Relaxed structures: Mn3O4

Biaxial strain was applied to Mn3O4 in the (100) plane. Positive strain is tensile. The atoms and the rest of the lattice relaxed, so that the only stress is the imposed one.

Mn3O4 (I41/amd), spin-polarized, not the ground state, relaxed in PBEsol:
{"group": "I4_1/amd", "origin": 2, "cell": {"a": 5.755, "c": 9.36}, "sites": [["Mn", "4a", 0, 0.25, 0.875], ["Mn", "8d", 0, 0, 0.5], ["O", "16h", 0, 0.0262, 0.2553]]}

Mn3O4 (I41/amd), -1% biaxial strain in the (100) plane, spin-polarized, not the ground state, relaxed in PBEsol:
{"group": "Imma", "cell": {"a": 5.697, "b": 5.794, "c": 9.266}, "sites": [["Mn", "4b", 0, 0, 0.5], ["Mn", "4c", 0.25, 0.25, 0.25], ["Mn", "4e", 0, 0.25, 0.8729], ["O", "8h", 0, 0.0263, 0.2562], ["O", "8i", 0.2248, 0.25, 0.4948]]}

Mn3O4 (I41/amd), +1% biaxial strain in the (100) plane, spin-polarized, not the ground state, relaxed in PBEsol:
{"group": "Imma", "cell": {"a": 5.716, "b": 5.812, "c": 9.453}, "sites": [["Mn", "4b", 0, 0, 0.5], ["Mn", "4c", 0.25, 0.25, 0.25], ["Mn", "4e", 0, 0.25, 0.8731], ["O", "8h", 0, 0.0272, 0.2553], ["O", "8i", 0.2239, 0.25, 0.4957]]}

Mn3O4 (I41/amd), +2% biaxial strain in the (100) plane, spin-polarized, not the ground state, relaxed in PBEsol:
{"group": "Imma", "cell": {"a": 5.68, "b": 5.87, "c": 9.547}, "sites": [["Mn", "4b", 0, 0, 0.5], ["Mn", "4c", 0.25, 0.25, 0.25], ["Mn", "4e", 0, 0.25, 0.8713], ["O", "8h", 0, 0.0283, 0.2552], ["O", "8i", 0.224, 0.25, 0.4967]]}

Mn3O4 (I41/amd), +2% biaxial strain in the (100) plane, other dimensions held, spin-polarized, not the ground state, relaxed in PBEsol:
{"group": "Imma", "cell": {"a": 5.755, "b": 5.87, "c": 9.547}, "sites": [["Mn", "4b", 0, 0, 0.5], ["Mn", "4c", 0.25, 0.25, 0.25], ["Mn", "4e", 0, 0.25, 0.8728], ["O", "8h", 0, 0.0296, 0.2536], ["O", "8i", 0.2218, 0.25, 0.4975]]}
